Relaxed structures: Hf6CN5

In Hf6CN5, one N atom in 20 (site 1 of 3) was replaced by P or As. All runs used one cell of 48 atoms, in which the atoms and the lattice relaxed.

P substituting for N (site 1 of 3) in Hf6CN5 (R-3), 1 in 20, relaxed in r2SCAN:
{"group": "R3", "cell": {"a": 11.025, "c": 16.454}, "sites": [["C", "3a", 0, 0, 0.4985], ["C", "9b", 0.1677, 0.3356, 0.8343], ["Hf", "9b", 0.0001, 0.8227, 0.5761], ["Hf", "9b", 0.0002, 0.3342, 0.9168], ["Hf", "9b", 0.0012, 0.1664, 0.0852], ["Hf", "9b", 0.0013, 0.6677, 0.7501], ["Hf", "9b", 0.0014, 0.835, 0.9159], ["Hf", "9b", 0.158, 0.4912, 0.4228], ["Hf", "9b", 0.1659, 0.1651, 0.2484], ["Hf", "9b", 0.1664, 0.0011, 0.4175], ["N", "3a", 0, 0, 0.0016], ["N", "3a", 0, 0, 0.1666], ["N", "3a", 0, 0, 0.3316], ["N", "3a", 0, 0, 0.8378], ["N", "9b", 0, 0.5001, 0.6679], ["N", "9b", 0.0027, 0.5009, 0.8329], ["N", "9b", 0.0042, 0.5023, 0.9997], ["N", "9b", 0.1665, 0.3339, 0.4995], ["N", "9b", 0.1688, 0.3378, 0.6657], ["P", "3a", 0, 0, 0.6654]]}

P substituting for N (site 1 of 3) in Hf6CN5 (R-3), 1 in 20, relaxed in PBEsol:
{"group": "R3", "cell": {"a": 10.967, "c": 16.332}, "sites": [["C", "3a", 0, 0, 0.4993], ["C", "9b", 0.1679, 0.3357, 0.8343], ["Hf", "9b", 0.0001, 0.3341, 0.9171], ["Hf", "9b", 0.0012, 0.6676, 0.7497], ["Hf", "9b", 0.0012, 0.1663, 0.0848], ["Hf", "9b", 0.0014, 0.8352, 0.916], ["Hf", "9b", 0.1554, 0.6667, 0.2433], ["Hf", "9b", 0.158, 0.4912, 0.4223], ["Hf", "9b", 0.1656, 0.1649, 0.2488], ["Hf", "9b", 0.1665, 0.0011, 0.4175], ["N", "3a", 0, 0, 0.0014], ["N", "3a", 0, 0, 0.1666], ["N", "3a", 0, 0, 0.3321], ["N", "3a", 0, 0, 0.8371], ["N", "9b", 0.003, 0.501, 0.8328], ["N", "9b", 0.0038, 0.5022, 0.9998], ["N", "9b", 0.1666, 0.334, 0.4995], ["N", "9b", 0.1667, 0.8333, 0.001], ["N", "9b", 0.1687, 0.8313, 0.6658], ["P", "3a", 0, 0, 0.6649]]}

As substituting for N (site 1 of 3) in Hf6CN5 (R-3), 1 in 20, relaxed in r2SCAN:
{"group": "R3", "cell": {"a": 11.044, "c": 16.503}, "sites": [["As", "3a", 0, 0, 0.6656], ["C", "3a", 0, 0, 0.4978], ["C", "9b", 0.168, 0.3364, 0.8346], ["Hf", "9b", 0.0002, 0.3345, 0.9174], ["Hf", "9b", 0.0015, 0.1664, 0.0855], ["Hf", "9b", 0.0017, 0.6683, 0.7495], ["Hf", "9b", 0.0018, 0.8355, 0.9161], ["Hf", "9b", 0.1539, 0.6667, 0.2406], ["Hf", "9b", 0.1556, 0.4888, 0.4249], ["Hf", "9b", 0.1658, 0.1647, 0.2482], ["Hf", "9b", 0.1663, 0.0014, 0.4172], ["N", "3a", 0, 0, 0.0019], ["N", "3a", 0, 0, 0.1667], ["N", "3a", 0, 0, 0.3312], ["N", "3a", 0, 0, 0.8385], ["N", "9b", 0.0001, 0.5002, 0.6679], ["N", "9b", 0.0035, 0.5014, 0.8326], ["N", "9b", 0.0044, 0.5025, 0.9996], ["N", "9b", 0.1664, 0.3339, 0.4995], ["N", "9b", 0.1689, 0.3381, 0.6657]]}

As substituting for N (site 1 of 3) in Hf6CN5 (R-3), 1 in 20, relaxed in PBEsol:
{"group": "R3", "cell": {"a": 10.985, "c": 16.377}, "sites": [["As", "3a", 0, 0, 0.6651], ["C", "3a", 0, 0, 0.4987], ["C", "9b", 0.1682, 0.3365, 0.8347], ["Hf", "9b", 0.0001, 0.3344, 0.9177], ["Hf", "9b", 0.0015, 0.1663, 0.085], ["Hf", "9b", 0.0016, 0.6682, 0.7492], ["Hf", "9b", 0.0017, 0.8356, 0.9162], ["Hf", "9b", 0.1532, 0.6669, 0.2411], ["Hf", "9b", 0.1555, 0.4888, 0.4243], ["Hf", "9b", 0.1655, 0.1645, 0.2487], ["Hf", "9b", 0.1664, 0.0014, 0.4173], ["N", "3a", 0, 0, 0.0016], ["N", "3a", 0, 0, 0.1666], ["N", "3a", 0, 0, 0.3318], ["N", "3a", 0, 0, 0.8377], ["N", "9b", 0.0038, 0.5015, 0.8325], ["N", "9b", 0.004, 0.5024, 0.9997], ["N", "9b", 0.1665, 0.334, 0.4995], ["N", "9b", 0.1666, 0.8332, 0.0011], ["N", "9b", 0.1688, 0.3377, 0.6658]]}
